Computed properties of MgMn2Au2Sn (Imm2)

MgMn2Au2Sn was built from MgCu4Sn (F-43m) by replacing Cu by Mn, then replacing 50% of the Mn by Au in an ordered pattern.

The DFT code relaxed the cell in r2SCAN, with the DFT code's soft PAW datasets, plane waves to 500 eV, Gaussian smearing of 0.1 eV. A copy was also relaxed with the hybrid HSE06 and PBEsol.

Computing times, on virtual CPUs of a shared AMD EPYC server
Method | k-points | One run
r2SCAN | 10×10×10 | 2.8 min on 2 CPUs
PBEsol | 10×10×10 | 3.1 min on 1 CPU
r2SCAN+rVV10 | 10×10×10 | 82 s on 2 CPUs
HSE06 | 8×8×8 | 75 s on 16 CPUs
PBEsol+DMFT (w2dynamics) | 8×8×8 | not given
One run is the wall time to compute the 6-atom cell from scratch, at fixed geometry with those k-points, plus any analysis of its bands, orbitals and charges, which differs between methods. DMFT's k-points and times are for primitive cells, which can have fewer atoms, and one run covers its bands and all the iterations of its loop.

A machine-learned potential finds that this structure, once disturbed, distorts and gains at least 19 meV per atom. r2SCAN tends to overstate a metal's moments. The formation energy's elemental references include antiferromagnetic fcc Mn. HSE06 tends to make a metal's bands too wide and its moments too large, so a GGA is often nearer to measurement. The density of states is a broadened average over interpolated bands, and can be 20% or more from the value at the Fermi level itself. Bulk MgMn2Au2Sn was computed with parallel spins. At its relaxed geometry under PBEsol, the lower of two antiparallel starts ends about 70 meV per magnetic atom lower, so the moment, gap and stability given are not the ground state's.

The crystal is orthorhombic (Imm2). Its primitive cell in POSCAR format:
MgMn2Au2Sn
1.0
-2.7254 -2.8429 3.6886
0 -5.6858 0
2.7254 -2.8429 3.6886
Mg Mn Au Sn
1 2 2 1
Direct
0.9874 0.0126 0.9874
0.3801 0.8695 0.3801
0.3801 0.3703 0.3801
0.3832 0.3669 0.8831
0.8831 0.3669 0.3832
0.7362 0.7638 0.7362

Method | Formation energy (eV/atom) | Spin moment per atom (μB) | Volume per atom (Å³) | Density of states within 0.4 eV of E_F (states/eV per atom)
r2SCAN | −0.133 | 1.42 | 19.05 | 0.46
HSE06 | n/a | 1.55 | 20.07 | 0.35
PBEsol | 0.058 | 1.27 | 17.96 | 0.72

It has no band gap in r2SCAN. It has none in HSE06 either. Dynamical mean-field theory (PBEsol+DMFT in w2dynamics; U = 6 eV and J = 0.76 eV on Mn d) describes the paramagnet at 600 K. Such results depend on U and J. The paramagnet is a metal whose carriers scatter strongly off the large moments of Mn, so no mass enhancement is given. It has unscreened d moments of up to 3.7 μB.

At 0 K, r2SCAN finds it unstable in this magnetic order.